Orthorhombic EuTlHfF7 from first principles

The starting structure is that of CaTlHfF7 (Cmcm), with Ca replaced by Eu.

Method
VASP relaxed the atoms and the lattice in PBE+U, with PBE PAW potentials (F, Eu, Hf_pv, Tl_d), a 520 eV cutoff, Gaussian smearing of 0.05 eV, U = 6 eV on Eu f and 4×4×3 k-points along the computed cell's own vectors. The spins are collinear and spin–orbit coupling is left out, so no moment has an orbital part. An atom's moment is the part within a sphere round it, so the atoms' moments needn't add up to the cell's. In a test, a search of spin orders like the one below ended with antiparallel spins for three in four known antiferromagnets, and with parallel ones for seven in eight ferromagnets.

Computing times, on virtual CPUs of a shared Intel Xeon server
Method | k-points | Work | Runs | Total CPU time
PBE+U (VASP) | 4×4×3 | 1 cell of 20 atoms, relaxed | 4 | 5 h
A total includes any relaxation, mostly from another method's geometry, and further runs for band edges, spin states, other properties or references, whose cells and meshes can differ.

The PBE+U formation energy is against the pure elements, each relaxed by the same method. It includes the fitted corrections of Wang et al. (2021) that the Materials Project uses: −0.462 eV for each F. In a test on known compounds, such values lay typically 0.05 eV per atom from measured enthalpies, and over 0.18 in one case of ten. It doesn't show whether the crystal is stable against other compounds.

Structure
The crystal is orthorhombic, Cmcm (No. 63), with a = 7.300 Å, b = 11.505 Å, c = 8.881 Å. These and the sites are of the conventional cell, and the computed one has 20 atoms.

Element | Site | Position | Spin moment in PBE+U (μB)
F | 8g | 0.2240, 0.1508, 1/4 | 0.00
F | 4c | 0, 0.5261, 1/4 | −0.01
F | 8f | 0, 0.7124, 0.0236 | 0.00
F | 8g | 0.3343, 0.3542, 1/4 | 0.00
Eu | 4c | 0, 0.3166, 1/4 | 6.74
Hf | 4c | 0, 0.7034, 1/4 | 0.00
Tl | 4a | 0, 0, 0 | 0.00

Results
Net spin moment of the 20-atom cell: PBE+U gives 14.00 μB
Formation energy: PBE+U gives −3.785 eV/atom
Volume: PBE+U gives 18.65 Å³ per atom

In PBE+U the state given has parallel spins, and a gap at the computed k-points. Its spins started with sizes of 7 μB on Eu. The crystal was first relaxed from a start with parallel spins, and one other pattern of signs was then tried at that geometry. The first state is the one given. The other had antiparallel spins that cancel, and lay within 1 meV per atom of Eu of it, above or below. So small a difference leaves the true order open. The relaxation kept the symmetry of the atoms and their starting spins. Any distortions of under 0.02 Å were then averaged out.